Monoclinic Ca2NiOsO6 from first principles

The starting structure is Materials Project mp-22020.

VASP relaxed the atoms and the lattice in PBE+U, with PBE PAW potentials (O, Ca_pv, Ni_pv, Os), a 520 eV cutoff, Gaussian smearing of 0.05 eV, U = 6.2 eV on Ni d and 5×4×3 k-points along the computed cell's own vectors. r2SCAN was run once at that geometry, with no U, from the same starting spins. The spins are collinear and spin–orbit coupling is left out, so no moment has an orbital part. An atom's moment is the part within a sphere round it, so the atoms' moments needn't add up to the cell's. In a test, such moments on V to Ni lay typically 0.2 to 0.4 μB from measured ordered moments. In a test, a search of spin orders like the one below ended with antiparallel spins for three in four known antiferromagnets, and with parallel ones for seven in eight ferromagnets.

Computing times, on virtual CPUs of a shared server
Method | k-points | Work | Runs | Total CPU time
PBE+U (VASP) | 5×4×3 | 1 cell of 20 atoms, relaxed | 18 | 14 h
r2SCAN (VASP) | 5×4×3 | 1 cell of 20 atoms, fixed geometry | 1 | 48 min
A total includes any relaxation, mostly from another method's geometry, and further runs for band edges, spin states, other properties or references, whose cells and meshes can differ.

In a metal, r2SCAN tends to overstate moments. The PBE+U formation energy is against the pure elements, each relaxed by the same method but with no U on Ni. It includes the fitted corrections of Wang et al. (2021) that the Materials Project uses: −0.687 eV for each O and −2.541 eV for each Ni. In a test on known compounds, such values lay typically 0.05 eV per atom from measured enthalpies, and over 0.18 in one case of ten. It doesn't show whether the crystal is stable against other compounds.

The crystal is monoclinic, P21/c (No. 14), with a = 5.401 Å, b = 5.618 Å, c = 9.385 Å, β = 124.8°. These and the sites are of the conventional cell, and the computed one has 20 atoms.

Element | Site | Position | Spin moment in PBE+U (μB) | Spin moment in r2SCAN (μB)
O | 4e | 0.2382, 0.2115, 0.0520 | −0.05 | 0.04
O | 4e | 0.3405, 0.6923, 0.0483 | −0.06 | 0.04
O | 4e | 0.1449, 0.5308, 0.2418 | −0.05 | 0.02
Ca | 4e | 0.7327, 0.4401, 0.2480 | −0.03 | 0.02
Ni | 2b | 1/2, 0, 0 | 1.75 | −1.61
Os | 2c | 0, 0, 1/2 | −1.26 | 1.32

Property | Method and value
Net spin moment of the 20-atom cell | PBE+U gives 0.00 μB, r2SCAN gives 0.01 μB
Formation energy | PBE+U gives −2.270 eV/atom
Volume | PBE+U gives 11.69 Å³ per atom

In PBE+U the state given has antiparallel spins that cancel, and no gap or one of under 0.1 eV. Its spins started with sizes of 3 μB on Ni and 1 μB on Os. The crystal was first relaxed from a start with parallel spins, and two other patterns of signs were then tried at that geometry. The lower lay 112 meV per atom of Ni or Os below the first state, so it was relaxed in its turn and is the one given. The first had parallel spins, with a net moment of 5.00 μB for this cell. An order that wasn't tried may lie lower. The relaxation kept the symmetry of the atoms and their starting spins. Any distortions of under 0.02 Å were then averaged out.

The measured saturation moment per atom is 0.048 μB at 5 K (Morrow et al., 2016; it includes the orbital moment).